Relaxed structures: TiNbN2

The crystal structure of TiNbN2 was changed from P-6m2 to I41/amd or P4/mmm. The composition was held, and the atoms and the lattice relaxed within each structure's symmetry.

TiNbN2 (I41/amd), relaxed in PBE (GPAW):
{"group": "I4_1/amd", "origin": 2, "cell": {"a": 4.337, "c": 8.669}, "sites": [["N", "8e", 0, 0.25, 0.1204], ["Nb", "4b", 0, 0.25, 0.375], ["Ti", "4a", 0, 0.25, 0.875]]}
